Relaxed structures: Pb6SSe3Te2

A uniaxial stress strained Pb6SSe3Te2 along [001]. Positive strain is tensile. Indices refer to the conventional cell of the ordered crystal (Pm). On the hexagonal axes of the simpler crystal in which S and Se aren't told apart, [001] is of the type <0001>. The atoms and the rest of the lattice relaxed, so that the only stress is the imposed one.

Pb6SSe3Te2 (Pm), -3% uniaxial strain along [001], relaxed in PBEsol (VASP):
{"group": "Pm", "cell": {"a": 7.657, "b": 4.418, "c": 10.386, "beta": 90.07}, "sites": [["Pb", "1a", 0.0003, 0, 0.016], ["Pb", "1a", 0.339, 0, 0.3394], ["Pb", "1a", 0.6612, 0, 0.6464], ["Pb", "1b", 0.1725, 0.5, 0.6478], ["Pb", "1b", 0.5001, 0.5, 0.0149], ["Pb", "1b", 0.8272, 0.5, 0.337], ["S", "1b", 0.5007, 0.5, 0.4926], ["Se", "1a", 0.6659, 0, 0.1737], ["Se", "1a", 0.999, 0, 0.4931], ["Se", "1b", 0.1676, 0.5, 0.1773], ["Te", "1a", 0.3325, 0, 0.8329], ["Te", "1b", 0.8339, 0.5, 0.8289]]}

Pb6SSe3Te2 (Pm), -1.5% uniaxial strain along [001], relaxed in PBEsol (VASP):
{"group": "Pm", "cell": {"a": 7.617, "b": 4.393, "c": 10.547, "beta": 90.06}, "sites": [["Pb", "1a", 0.0001, 0, 0.0154], ["Pb", "1a", 0.3386, 0, 0.3391], ["Pb", "1a", 0.661, 0, 0.6464], ["Pb", "1b", 0.1727, 0.5, 0.6487], ["Pb", "1b", 0.5002, 0.5, 0.0149], ["Pb", "1b", 0.8274, 0.5, 0.337], ["S", "1b", 0.5002, 0.5, 0.4926], ["Se", "1a", 0.6664, 0, 0.1736], ["Se", "1a", 0.9994, 0, 0.4934], ["Se", "1b", 0.1673, 0.5, 0.177], ["Te", "1a", 0.333, 0, 0.8331], ["Te", "1b", 0.8336, 0.5, 0.8288]]}

Pb6SSe3Te2 (Pm), +1.5% uniaxial strain along [001], relaxed in PBEsol (VASP):
{"group": "Pm", "cell": {"a": 7.537, "b": 4.348, "c": 10.868, "beta": 90.08}, "sites": [["Pb", "1a", 0.0002, 0, 0.0148], ["Pb", "1a", 0.3386, 0, 0.3392], ["Pb", "1a", 0.661, 0, 0.6471], ["Pb", "1b", 0.1725, 0.5, 0.6498], ["Pb", "1b", 0.5002, 0.5, 0.0145], ["Pb", "1b", 0.8276, 0.5, 0.3368], ["S", "1b", 0.5001, 0.5, 0.4924], ["Se", "1a", 0.6666, 0, 0.1734], ["Se", "1a", 0.9995, 0, 0.4937], ["Se", "1b", 0.1671, 0.5, 0.1763], ["Te", "1a", 0.3332, 0, 0.8333], ["Te", "1b", 0.8334, 0.5, 0.8286]]}

Pb6SSe3Te2 (Pm), +3% uniaxial strain along [001], relaxed in PBEsol (VASP):
{"group": "Pm", "cell": {"a": 7.498, "b": 4.327, "c": 11.029, "beta": 90.11}, "sites": [["Pb", "1a", 0.0007, 0, 0.0159], ["Pb", "1a", 0.3394, 0, 0.3404], ["Pb", "1a", 0.6617, 0, 0.6484], ["Pb", "1b", 0.1714, 0.5, 0.6519], ["Pb", "1b", 0.4995, 0.5, 0.0158], ["Pb", "1b", 0.8264, 0.5, 0.3382], ["S", "1b", 0.5008, 0.5, 0.4895], ["Se", "1a", 0.6665, 0, 0.1729], ["Se", "1a", 0.9995, 0, 0.4934], ["Se", "1b", 0.1675, 0.5, 0.1738], ["Te", "1a", 0.3333, 0, 0.8331], ["Te", "1b", 0.8335, 0.5, 0.8266]]}

Pb6SSe3Te2 (Pm), +3% uniaxial strain along [001], other dimensions held, relaxed in PBEsol (VASP):
{"group": "Pm", "cell": {"a": 7.576, "b": 4.37, "c": 11.029, "beta": 90.07}, "sites": [["Pb", "1a", 0.0008, 0, 0.0159], ["Pb", "1a", 0.3392, 0, 0.3406], ["Pb", "1a", 0.662, 0, 0.6489], ["Pb", "1b", 0.1708, 0.5, 0.6521], ["Pb", "1b", 0.4991, 0.5, 0.0155], ["Pb", "1b", 0.8261, 0.5, 0.338], ["S", "1b", 0.5006, 0.5, 0.49], ["Se", "1a", 0.6669, 0, 0.1724], ["Se", "1a", 0.9999, 0, 0.493], ["Se", "1b", 0.1675, 0.5, 0.1739], ["Te", "1a", 0.3336, 0, 0.8326], ["Te", "1b", 0.8335, 0.5, 0.8271]]}
